Relaxed structures: Ga2GeTe4

In Ga2GeTe4, every Ge atom was replaced by Sn or Pb. Each began in the structure of Ga2GeTe4, and the atoms and the lattice relaxed within its symmetry.

Ga2GeTe4 (C2/m), relaxed in r2SCAN (doubtful: this method may have relaxed the cell to another structure than the given one):
{"group": "C2/m", "cell": {"a": 14.406, "b": 4.301, "c": 7.27, "beta": 103.49}, "sites": [["Ga", "4i", 0.1841, 0.5, 0.6266], ["Ge", "2a", 0, 0, 0], ["Te", "4i", 0.1288, 0.5, 0.9331], ["Te", "4i", 0.1293, 0, 0.3972]]}

Ga2GeTe4 (C2/m), relaxed in HSE06 (doubtful: this method may have relaxed the cell to another structure than the given one):
{"group": "C2/m", "cell": {"a": 14.63, "b": 4.292, "c": 7.209, "beta": 103.37}, "sites": [["Ga", "4i", 0.1832, 0.5, 0.6281], ["Ge", "2a", 0, 0, 0], ["Te", "4i", 0.1284, 0.5, 0.9356], ["Te", "4i", 0.1336, 0, 0.3945]]}

Ga2GeTe4 (C2/m), relaxed in HSE12s (doubtful: this method may have relaxed the cell to another structure than the given one):
{"group": "C2/m", "cell": {"a": 14.589, "b": 4.287, "c": 7.219, "beta": 103.37}, "sites": [["Ga", "4i", 0.1829, 0.5, 0.6271], ["Ge", "2a", 0, 0, 0], ["Te", "4i", 0.1281, 0.5, 0.9339], ["Te", "4i", 0.1334, 0, 0.3944]]}

Ga2SnTe4 (C2/m), relaxed in r2SCAN (doubtful: this method may have relaxed the cell to another structure than the given one):
{"group": "C2/m", "cell": {"a": 15.049, "b": 4.364, "c": 7.353, "beta": 102.06}, "sites": [["Ga", "4i", 0.1884, 0.5, 0.6286], ["Sn", "2a", 0, 0, 0], ["Te", "4i", 0.1344, 0, 0.4096], ["Te", "4i", 0.1379, 0.5, 0.9368]]}

Ga2SnTe4 (C2/m), relaxed in HSE06 (doubtful: this method may have relaxed the cell to another structure than the given one):
{"group": "C2/m", "cell": {"a": 15.368, "b": 4.343, "c": 7.274, "beta": 101.82}, "sites": [["Ga", "4i", 0.1883, 0.5, 0.6327], ["Sn", "2a", 0, 0, 0], ["Te", "4i", 0.1383, 0.5, 0.9425], ["Te", "4i", 0.1392, 0, 0.4073]]}

Ga2SnTe4 (C2/m), relaxed in HSE12s (doubtful: this method may have relaxed the cell to another structure than the given one):
{"group": "C2/m", "cell": {"a": 15.325, "b": 4.343, "c": 7.275, "beta": 101.87}, "sites": [["Ga", "4i", 0.188, 0.5, 0.6318], ["Sn", "2a", 0, 0, 0], ["Te", "4i", 0.138, 0.5, 0.9412], ["Te", "4i", 0.139, 0, 0.4073]]}

Ga2PbTe4 (C2/m), relaxed in r2SCAN:
{"group": "C2/m", "cell": {"a": 15.635, "b": 4.396, "c": 7.272, "beta": 101.2}, "sites": [["Ga", "4i", 0.1886, 0.5, 0.6323], ["Pb", "2a", 0, 0, 0], ["Te", "4i", 0.1408, 0.5, 0.9435], ["Te", "4i", 0.1416, 0, 0.4105]]}

Ga2PbTe4 (C2/m), relaxed in HSE06:
{"group": "C2/m", "cell": {"a": 15.799, "b": 4.387, "c": 7.199, "beta": 101.16}, "sites": [["Ga", "4i", 0.1886, 0.5, 0.6355], ["Pb", "2a", 0, 0, 0], ["Te", "4i", 0.1411, 0.5, 0.9495], ["Te", "4i", 0.1444, 0, 0.4093]]}

Ga2PbTe4 (C2/m), relaxed in HSE12s:
{"group": "C2/m", "cell": {"a": 15.781, "b": 4.382, "c": 7.206, "beta": 101.24}, "sites": [["Ga", "4i", 0.1884, 0.5, 0.6345], ["Pb", "2a", 0, 0, 0], ["Te", "4i", 0.1407, 0.5, 0.9475], ["Te", "4i", 0.1444, 0, 0.4088]]}

Ga2SnTe4 (C2/m), held on the lattice of Ga2GeTe4, relaxed in PBEsol:
{"group": "C2/m", "cell": {"a": 13.802, "b": 4.288, "c": 6.902, "beta": 109.23}, "sites": [["Ga", "4i", 0.2191, 0.5, 0.6783], ["Sn", "2a", 0, 0, 0], ["Te", "4i", 0.1127, 0, 0.455], ["Te", "4i", 0.1496, 0.5, 0.9984]]}

Ga2SnTe4 (C2/m), held on the lattice of Ga2GeTe4, relaxed in r2SCAN (doubtful: this method may have relaxed the cell to another structure than the given one):
{"group": "C2/m", "cell": {"a": 14.422, "b": 4.303, "c": 7.261, "beta": 103.51}, "sites": [["Ga", "4i", 0.1946, 0.5, 0.6385], ["Sn", "2a", 0, 0, 0], ["Te", "4i", 0.1254, 0, 0.4213], ["Te", "4i", 0.1427, 0.5, 0.9513]]}

Ga2SnTe4 (C2/m), held on the lattice of Ga2GeTe4, relaxed in HSE06 (doubtful: this method may have relaxed the cell to another structure than the given one):
{"group": "C2/m", "cell": {"a": 14.629, "b": 4.293, "c": 7.203, "beta": 103.35}, "sites": [["Ga", "4i", 0.1957, 0.5, 0.6443], ["Sn", "2a", 0, 0, 0], ["Te", "4i", 0.1294, 0, 0.4222], ["Te", "4i", 0.1438, 0.5, 0.9574]]}

Ga2SnTe4 (C2/m), held on the lattice of Ga2GeTe4, relaxed in HSE12s (doubtful: this method may have relaxed the cell to another structure than the given one):
{"group": "C2/m", "cell": {"a": 14.611, "b": 4.289, "c": 7.207, "beta": 103.36}, "sites": [["Ga", "4i", 0.1951, 0.5, 0.6431], ["Sn", "2a", 0, 0, 0], ["Te", "4i", 0.1295, 0, 0.4214], ["Te", "4i", 0.1433, 0.5, 0.9556]]}
